Relaxed structures: W3MoS8

Biaxial strain was applied to W3MoS8 in the (0001) plane. Positive strain is tensile. The atoms and the rest of the lattice relaxed, so that the only stress is the imposed one.

W3MoS8 (P-6m2), relaxed in LDA (SIESTA):
{"group": "P-6m2", "cell": {"a": 3.129, "c": 23.867}, "sites": [["Mo", "1e", "2/3", "1/3", 0], ["S", "2h", "1/3", "2/3", 0.0655], ["S", "2h", "1/3", "2/3", 0.4342], ["S", "2i", "2/3", "1/3", 0.1839], ["S", "2i", "2/3", "1/3", 0.3154], ["W", "1f", "2/3", "1/3", 0.5], ["W", "2h", "1/3", "2/3", 0.2496]]}

W3MoS8 (P-6m2), -1.5% biaxial strain in the (0001) plane, relaxed in PBE+D3(BJ) (VASP):
{"group": "P-6m2", "cell": {"a": 3.105, "c": 24.35}, "sites": [["Mo", "1e", "2/3", "1/3", 0], ["S", "2h", "1/3", "2/3", 0.0649], ["S", "2h", "1/3", "2/3", 0.4346], ["S", "2i", "2/3", "1/3", 0.1843], ["S", "2i", "2/3", "1/3", 0.3151], ["W", "1f", "2/3", "1/3", 0.5], ["W", "2h", "1/3", "2/3", 0.2497]]}

W3MoS8 (P-6m2), -1.5% biaxial strain in the (0001) plane, relaxed in LDA (SIESTA):
{"group": "P-6m2", "cell": {"a": 3.083, "c": 24.004}, "sites": [["Mo", "1e", "2/3", "1/3", 0], ["S", "2h", "1/3", "2/3", 0.0658], ["S", "2h", "1/3", "2/3", 0.4339], ["S", "2i", "2/3", "1/3", 0.1836], ["S", "2i", "2/3", "1/3", 0.3158], ["W", "1f", "2/3", "1/3", 0.5], ["W", "2h", "1/3", "2/3", 0.2497]]}

W3MoS8 (P-6m2), -3% biaxial strain in the (0001) plane, relaxed in PBE+D3(BJ) (VASP):
{"group": "P-6m2", "cell": {"a": 3.058, "c": 24.478}, "sites": [["Mo", "1e", "2/3", "1/3", 0], ["S", "2h", "1/3", "2/3", 0.0652], ["S", "2h", "1/3", "2/3", 0.4342], ["S", "2i", "2/3", "1/3", 0.1839], ["S", "2i", "2/3", "1/3", 0.3155], ["W", "1f", "2/3", "1/3", 0.5], ["W", "2h", "1/3", "2/3", 0.2497]]}

W3MoS8 (P-6m2), -3% biaxial strain in the (0001) plane, relaxed in LDA (SIESTA):
{"group": "P-6m2", "cell": {"a": 3.036, "c": 24.167}, "sites": [["Mo", "1e", "2/3", "1/3", 0], ["S", "2h", "1/3", "2/3", 0.0661], ["S", "2h", "1/3", "2/3", 0.4336], ["S", "2i", "2/3", "1/3", 0.1834], ["S", "2i", "2/3", "1/3", 0.3163], ["W", "1f", "2/3", "1/3", 0.5], ["W", "2h", "1/3", "2/3", 0.2498]]}

W3MoS8 (P-6m2), -4.5% biaxial strain in the (0001) plane, relaxed in PBE+D3(BJ) (VASP):
{"group": "P-6m2", "cell": {"a": 3.01, "c": 24.61}, "sites": [["Mo", "1e", "2/3", "1/3", 0], ["S", "2h", "1/3", "2/3", 0.0656], ["S", "2h", "1/3", "2/3", 0.4338], ["S", "2i", "2/3", "1/3", 0.1835], ["S", "2i", "2/3", "1/3", 0.3159], ["W", "1f", "2/3", "1/3", 0.5], ["W", "2h", "1/3", "2/3", 0.2497]]}

W3MoS8 (P-6m2), -4.5% biaxial strain in the (0001) plane, relaxed in LDA (SIESTA):
{"group": "P-6m2", "cell": {"a": 2.989, "c": 24.337}, "sites": [["Mo", "1e", "2/3", "1/3", 0], ["S", "2h", "1/3", "2/3", 0.0663], ["S", "2h", "1/3", "2/3", 0.4333], ["S", "2i", "2/3", "1/3", 0.1832], ["S", "2i", "2/3", "1/3", 0.3166], ["W", "1f", "2/3", "1/3", 0.5], ["W", "2h", "1/3", "2/3", 0.2499]]}

W3MoS8 (P-6m2), -4.5% biaxial strain in the (0001) plane, other dimensions held, relaxed in PBE+D3(BJ) (VASP):
{"group": "P-6m2", "cell": {"a": 3.01, "c": 24.229}, "sites": [["Mo", "1e", "2/3", "1/3", 0], ["S", "2h", "1/3", "2/3", 0.0665], ["S", "2h", "1/3", "2/3", 0.4329], ["S", "2i", "2/3", "1/3", 0.1825], ["S", "2i", "2/3", "1/3", 0.3168], ["W", "1f", "2/3", "1/3", 0.5], ["W", "2h", "1/3", "2/3", 0.2496]]}

W3MoS8 (P-6m2), -4.5% biaxial strain in the (0001) plane, other dimensions held, relaxed in LDA (SIESTA):
{"group": "P-6m2", "cell": {"a": 2.989, "c": 23.863}, "sites": [["Mo", "1e", "2/3", "1/3", 0], ["S", "2h", "1/3", "2/3", 0.0675], ["S", "2h", "1/3", "2/3", 0.4321], ["S", "2i", "2/3", "1/3", 0.1818], ["S", "2i", "2/3", "1/3", 0.3176], ["W", "1f", "2/3", "1/3", 0.5], ["W", "2h", "1/3", "2/3", 0.2497]]}
